Computed properties of Mo3O5Se4 (Amm2)

Mo3O5Se4 was built from W3O5S4 (Amm2; itself made from WO3 by substitution) by replacing S by Se, then replacing W by Mo.

How was it computed?
rev-vdW-DF2: plane-wave DFT (VASP), gave the structure

Computing times, on virtual CPUs of a shared server
Method | k-points | One run
rev-vdW-DF2 (VASP) | 8×4×4 | 2.7 min on 12 CPUs
r2SCAN (VASP) | 8×4×4 | 5.1 min on 4 CPUs
HSE06 (VASP) | 4×2×2 | 12 min on 8 CPUs
One run is the wall time to compute the 12-atom cell from scratch, at fixed geometry with those k-points, plus any analysis of its bands, orbitals and charges, which differs between methods.

The cell's proportions changed by 31% as it relaxed. A machine-learned potential finds that this structure, once disturbed, distorts and gains at least 133 meV per atom. The density of states is a broadened average over interpolated bands, and can be 20% or more from the value at the Fermi level itself.

Where are the atoms?
The crystal is orthorhombic (Amm2). Its primitive cell in POSCAR format:
Mo3O5Se4
1.0
3.2278 0 0
0 3.7025 10.5971
0 -3.7025 10.5971
O Se Mo
5 4 3
Direct
0 0.3104 0.3104
0 0.7763 0.7763
0 0.7511 0.3855
0.5 0.4727 0.4727
0 0.3855 0.7511
0 0.7508 0.0607
0.5 0.0038 0.3947
0.5 0.3947 0.0038
0 0.0607 0.7508
0 0.5351 0.0392
0 0.0392 0.5351
0 0.5197 0.5197

What does the calculation predict?
Formation energy (eV/atom): rev-vdW-DF2 gives −1.118
Volume per atom (Å³): rev-vdW-DF2 gives 21.11
Density of states within 0.4 eV of E_F (states/eV per atom): rev-vdW-DF2 gives 0.35

It has no band gap in rev-vdW-DF2, and the states at the Fermi level are mainly Mo d and Se p.